Zr4TaAl (Amm2)

Zr4TaAl was modelled from Ta5Al (Cmmm) by replacing 80% of the Ta by Zr in an ordered pattern.

Structure relaxed by r2SCAN in a DFT program. Relaxed separately: the hybrid HSE06, PBEsol and the machine-learned potential PET-MAD-S 1.6.

Computing times, on virtual CPUs of a shared AMD EPYC server
Method | k-points | One run
r2SCAN | 8×8×10 | 96 s on 1 CPU
PBEsol | 8×8×10 | 64 s on 1 CPU
r2SCAN+rVV10 | 8×8×10 | 62 s on 1 CPU
HSE06 | 7×7×8 | 63 s on 6 CPUs
PET-MAD-S 1.6 | n/a | under 1 s on 1 CPU
One run is the wall time to compute the 6-atom cell from scratch, at fixed geometry with those k-points, plus any analysis of its bands, orbitals and charges, which differs between methods.

The cell's proportions changed by 32% as it relaxed. HSE06 tends to make a metal's bands too wide and its moments too large, so a GGA is often nearer to measurement. The density of states is a broadened average over interpolated bands, and can be 20% or more from the value at the Fermi level itself.

Formation energy (eV/atom): r2SCAN gives −0.107, HSE06 gives −0.091, PBEsol gives −0.109, PET-MAD-S 1.6 gives −0.109
Volume per atom (Å³): r2SCAN gives 20.88, HSE06 gives 20.89, PBEsol gives 20.18, PET-MAD-S 1.6 gives 20.96
Bulk modulus (GPa): HSE06 gives 108, PBEsol gives 116, PET-MAD-S 1.6 gives 97
Density of states within 0.4 eV of E_F (states/eV per atom): r2SCAN gives 0.99, HSE06 gives 0.81, PBEsol gives 1.06
Shear modulus (GPa): HSE06 gives 31, PBEsol gives 29, PET-MAD-S 1.6 gives 29
Debye temperature from elasticity (K): HSE06 gives 247, PBEsol gives 238, PET-MAD-S 1.6 gives 237

It has no band gap in r2SCAN, and the states at the Fermi level are mainly Zr d. It has none in HSE06 either.

At 0 K, r2SCAN finds no imaginary vibration at the zone centre.

{"space_group": "Amm2 (No. 38)", "abc_angstrom": [4.331, 4.326, 13.37], "angles": [90, 90, 90], "sites": [["Al", "2b", 0.5, 0, 0.4957], ["Zr", "2a", 0, 0, 0.996], ["Zr", "2a", 0, 0, 0.3385], ["Zr", "2a", 0, 0, 0.6659], ["Zr", "2b", 0.5, 0, 0.1653], ["Ta", "2b", 0.5, 0, 0.8385]]}